Relaxed structures: Sc3InAl2N6

In Sc3InAl2N6, every In atom was replaced by Ga or Y. Each began in the structure of Sc3InAl2N6, and the atoms and the lattice relaxed within its symmetry.

Sc3InAl2N6 (P-3m1), relaxed in vdW-DF2 (VASP):
{"group": "P-3m1", "cell": {"a": 3.178, "c": 15.427}, "sites": [["Al", "2d", "1/3", "2/3", 0.661], ["In", "1a", 0, 0, 0], ["N", "2c", 0, 0, 0.2646], ["N", "2d", "1/3", "2/3", 0.4133], ["N", "2d", "1/3", "2/3", 0.9059], ["Sc", "1b", 0, 0, 0.5], ["Sc", "2d", "1/3", "2/3", 0.1778]]}

Sc3InAl2N6 (P-3m1), relaxed in LDA (ABINIT):
{"group": "P-3m1", "cell": {"a": 3.078, "c": 14.877}, "sites": [["Al", "2d", "1/3", "2/3", 0.6614], ["In", "1a", 0, 0, 0], ["N", "2c", 0, 0, 0.2637], ["N", "2d", "1/3", "2/3", 0.4134], ["N", "2d", "1/3", "2/3", 0.907], ["Sc", "1b", 0, 0, 0.5], ["Sc", "2d", "1/3", "2/3", 0.1771]]}

Sc3GaAl2N6 (P-3m1), relaxed in vdW-DF2 (VASP):
{"group": "P-3m1", "cell": {"a": 3.128, "c": 15.104}, "sites": [["Al", "2d", "1/3", "2/3", 0.6653], ["Ga", "1a", 0, 0, 0], ["N", "2c", 0, 0, 0.2587], ["N", "2d", "1/3", "2/3", 0.4108], ["N", "2d", "1/3", "2/3", 0.9179], ["Sc", "1b", 0, 0, 0.5], ["Sc", "2d", "1/3", "2/3", 0.1694]]}

Sc3GaAl2N6 (P-3m1), relaxed in LDA (ABINIT):
{"group": "P-3m1", "cell": {"a": 3.028, "c": 14.577}, "sites": [["Al", "2d", "1/3", "2/3", 0.6658], ["Ga", "1a", 0, 0, 0], ["N", "2c", 0, 0, 0.2576], ["N", "2d", "1/3", "2/3", 0.4108], ["N", "2d", "1/3", "2/3", 0.9193], ["Sc", "1b", 0, 0, 0.5], ["Sc", "2d", "1/3", "2/3", 0.1683]]}

Sc3YAl2N6 (P-3m1), relaxed in vdW-DF2 (VASP):
{"group": "P-3m1", "cell": {"a": 3.198, "c": 15.575}, "sites": [["Al", "2d", "1/3", "2/3", 0.6593], ["N", "2c", 0, 0, 0.2673], ["N", "2d", "1/3", "2/3", 0.4145], ["N", "2d", "1/3", "2/3", 0.9035], ["Sc", "1b", 0, 0, 0.5], ["Sc", "2d", "1/3", "2/3", 0.182], ["Y", "1a", 0, 0, 0]]}

Sc3YAl2N6 (P-3m1), relaxed in LDA (ABINIT):
{"group": "P-3m1", "cell": {"a": 3.097, "c": 15.076}, "sites": [["Al", "2d", "1/3", "2/3", 0.659], ["N", "2c", 0, 0, 0.2676], ["N", "2d", "1/3", "2/3", 0.4149], ["N", "2d", "1/3", "2/3", 0.9026], ["Sc", "1b", 0, 0, 0.5], ["Sc", "2d", "1/3", "2/3", 0.1827], ["Y", "1a", 0, 0, 0]]}

Sc3GaAl2N6 (P-3m1), held on the lattice of Sc3InAl2N6, relaxed in r2SCAN (VASP):
{"group": "P-3m1", "cell": {"a": 3.117, "c": 15.123}, "sites": [["Al", "2d", "1/3", "2/3", 0.6657], ["Ga", "1a", 0, 0, 0], ["N", "2c", 0, 0, 0.2579], ["N", "2d", "1/3", "2/3", 0.4106], ["N", "2d", "1/3", "2/3", 0.9194], ["Sc", "1b", 0, 0, 0.5], ["Sc", "2d", "1/3", "2/3", 0.1684]]}

Sc3GaAl2N6 (P-3m1), held on the lattice of Sc3InAl2N6, relaxed in PBEsol (VASP):
{"group": "P-3m1", "cell": {"a": 3.108, "c": 15.033}, "sites": [["Al", "2d", "1/3", "2/3", 0.6658], ["Ga", "1a", 0, 0, 0], ["N", "2c", 0, 0, 0.2573], ["N", "2d", "1/3", "2/3", 0.4111], ["N", "2d", "1/3", "2/3", 0.919], ["Sc", "1b", 0, 0, 0.5], ["Sc", "2d", "1/3", "2/3", 0.1683]]}

Sc3GaAl2N6 (P-3m1), held on the lattice of Sc3InAl2N6, relaxed in vdW-DF2 (VASP):
{"group": "P-3m1", "cell": {"a": 3.178, "c": 15.426}, "sites": [["Al", "2d", "1/3", "2/3", 0.6652], ["Ga", "1a", 0, 0, 0], ["N", "2c", 0, 0, 0.2585], ["N", "2d", "1/3", "2/3", 0.4111], ["N", "2d", "1/3", "2/3", 0.9173], ["Sc", "1b", 0, 0, 0.5], ["Sc", "2d", "1/3", "2/3", 0.1694]]}

Sc3GaAl2N6 (P-3m1), held on the lattice of Sc3InAl2N6, relaxed in LDA (ABINIT):
{"group": "P-3m1", "cell": {"a": 3.078, "c": 14.877}, "sites": [["Al", "2d", "1/3", "2/3", 0.6658], ["Ga", "1a", 0, 0, 0], ["N", "2c", 0, 0, 0.2572], ["N", "2d", "1/3", "2/3", 0.4111], ["N", "2d", "1/3", "2/3", 0.9191], ["Sc", "1b", 0, 0, 0.5], ["Sc", "2d", "1/3", "2/3", 0.1682]]}
